Computed properties of ZnPbHgSnS4 (Pmm2)

This crystal was modelled from Pb2CdSnS4 (Pmm2; itself made from PbS by substitution) by replacing Cd by Hg, then replacing 50% of the Pb by Zn in an ordered pattern.

Our DFT code relaxed the cell in r2SCAN, with our DFT code's soft PAW datasets, plane waves to 500 eV, Gaussian smearing of 0.1 eV. A copy was also relaxed with the hybrid HSE06 (our DFT code) and PBEsol (our DFT code).

Computing times, on virtual CPUs of a shared Intel Xeon server
Method | k-points | One run
r2SCAN (our DFT code) | 10×7×5 | 4.5 min on 2 CPUs
PBEsol (our DFT code) | 10×7×5 | 3.1 min on 2 CPUs
rSCAN (VASP) | 10×7×5 | not given
MS0 (VASP) | 10×7×5 | not given
HSE06 (our DFT code) | 10×7×5 | 3.3 min on 12 CPUs
HSE12 (VASP) | 6×4×3 | not given
One run is the wall time to compute the 8-atom cell from scratch, at fixed geometry with those k-points, plus any analysis of its bands, orbitals and charges, which differs between methods.

A machine-learned potential finds that this structure, once disturbed, distorts and gains at least 98 meV per atom. Spin-orbit coupling is left out of the properties listed below, though the crystal holds Hg and Pb. The formation energy's elemental references include the S8 molecule.

data_ZnPbHgSnS4
_symmetry_space_group_name_H-M 'Pmm2'
_symmetry_Int_Tables_number 25
_cell_length_a 3.872
_cell_length_b 5.761
_cell_length_c 8.204
_cell_angle_alpha 90
_cell_angle_beta 90
_cell_angle_gamma 90
loop_
_atom_site_label
_atom_site_fract_x
_atom_site_fract_y
_atom_site_fract_z
S1 0.5 0 0.3693
S2 0 0.5 0.1411
S3 0.5 0 0.9463
S4 0 0.5 0.5968
Hg1 0.5 0.5 0.3651
Sn1 0 0 0.5919
Zn1 0 0 0.1064
Pb1 0.5 0.5 0.8831

Zn has 6 S at 2.34 to 2.90 Å; Sn has 4 S at 2.66 to 2.88 Å; Hg has 6 S at 2.67 to 2.88 Å.

Method | Band gap (eV) | Formation energy (eV/atom) | Volume per atom (Å³)
r2SCAN | 0.00 | −0.422 | 22.88
HSE06 | 0.28 | −0.359 | 22.88
PBEsol | 0.00 | −0.362 | 21.78

It has no band gap in r2SCAN.

At 0 K, r2SCAN finds it unstable, with imaginary vibration at the zone centre (down to 149i cm⁻¹).